Tetragonal LaRh2SbAs from first principles

The starting structure is a calculated one from the Open Quantum Materials Database.

We optimised the atoms and lattice with plane-wave r2SCAN in VASP, keeping the symmetry. We then ran the hybrid HSE06 (VASP) on the result. For comparison we relaxed it with PBEsol (GPAW) and the machine-learned potential PET-OMat-S.

Computing times, on virtual CPUs of a shared Intel Xeon server
Method | k-points | One run
r2SCAN (VASP) | 8×8×3 | not given
r2SCAN (GPAW) | 8×8×3 | 7.6 min on 8 CPUs
PBEsol (GPAW) | 8×8×3 | 3.2 min on 6 CPUs
MS1 (VASP) | 8×8×3 | not given
r2SCAN+rVV10 (VASP) | 8×8×3 | not given
HSE06 (VASP) | 8×8×4 | not given
PET-OMat-S | n/a | under 1 s on 1 CPU
One run is the wall time to compute the 10-atom cell from scratch, at fixed geometry with those k-points, plus any analysis of its bands, orbitals and charges, which differs between methods. HSE06 (VASP) takes its exact exchange from every second k-point along each axis.

HSE06 tends to make a metal's bands too wide and its moments too large, so a GGA is often nearer to measurement. The density of states is a broadened average over interpolated bands, and can be 20% or more from the value at the Fermi level itself.

Property | r2SCAN | HSE06 | PBEsol | PET-OMat-S
Formation energy (eV/atom) | −1.049 | n/a | −0.949 | −0.935
Volume per atom (Å³) | 20.22 | n/a | 19.80 | 20.53
Bulk modulus (GPa) | n/a | n/a | n/a | 117
Density of states at E_F (states/eV per atom) | 0.64 | 0.40 | 0.65 | n/a

It has no band gap in r2SCAN, and the states at the Fermi level are mainly Rh d. It has none in HSE06 either.

At 0 K, PET-OMat-S finds no imaginary vibration in a supercell of 40 atoms.

The crystal is tetragonal (P4/nmm). Its primitive cell in JSON:
{"lattice_angstrom": [[4.4632, 0.0, 0.0], [0.0, 4.4632, 0.0], [0.0, 0.0, 10.1497]], "species": ["As", "As", "Rh", "Rh", "Rh", "Rh", "Sb", "Sb", "La", "La"], "fractional": [[0.0, 0.0, 0.5], [0.5, 0.5, 0.5], [0.0, 0.0, 0.0], [0.5, 0.5, 0.0], [0.5, 0.0, 0.6024], [0.0, 0.5, 0.3976], [0.5, 0.0, 0.8602], [0.0, 0.5, 0.1398], [0.5, 0.0, 0.268], [0.0, 0.5, 0.732]]}